Trigonal WZrSe3Te from first principles

WZrSe3Te was built from WMoSe3Te (P-3m1; itself made from WSe2 by substitution) by replacing Mo by Zr.

VASP relaxed the cell in r2SCAN+rVV10, with PBE PAW potentials (Se, Zr_sv, Te, W_sv), a 450 eV cutoff, Gaussian smearing of 0.1 eV. A copy was also relaxed with rev-vdW-DF2 (VASP).

Computing times, on virtual CPUs of a shared Intel Xeon server
Method | k-points | One run
r2SCAN+rVV10 (VASP) | 12×12×1 | 9.9 min on 6 CPUs
rev-vdW-DF2 (VASP) | 12×12×1 | 3.8 min on 6 CPUs
One run is the wall time to compute the 12-atom cell from scratch, at fixed geometry with those k-points, plus any analysis of its bands, orbitals and charges, which differs between methods.

The density of states is a broadened average over interpolated bands, and can be 20% or more from the value at the Fermi level itself.

data_WZrSe3Te
_symmetry_space_group_name_H-M 'P-3m1'
_symmetry_Int_Tables_number 164
_cell_length_a 3.56
_cell_length_b 3.56
_cell_length_c 26.67
_cell_angle_alpha 90
_cell_angle_beta 90
_cell_angle_gamma 120
loop_
_atom_site_label
_atom_site_fract_x
_atom_site_fract_y
_atom_site_fract_z
Se1 0.3333 0.6667 0.1885
Se2 0.3333 0.6667 0.06
Se3 0.6667 0.3333 0.3071
Zr1 0.6667 0.3333 0.1241
Te1 0.6667 0.3333 0.4336
W1 0.3333 0.6667 0.3658

Formation energy (eV/atom): r2SCAN+rVV10 gives −0.818, rev-vdW-DF2 gives −0.712
Volume per atom (Å³): r2SCAN+rVV10 gives 24.39, rev-vdW-DF2 gives 24.01
Density of states within 0.4 eV of E_F (states/eV per atom): r2SCAN+rVV10 gives 0.24, rev-vdW-DF2 gives 0.26

It has no band gap in r2SCAN+rVV10, and the states at the Fermi level are mainly Zr d and Se p.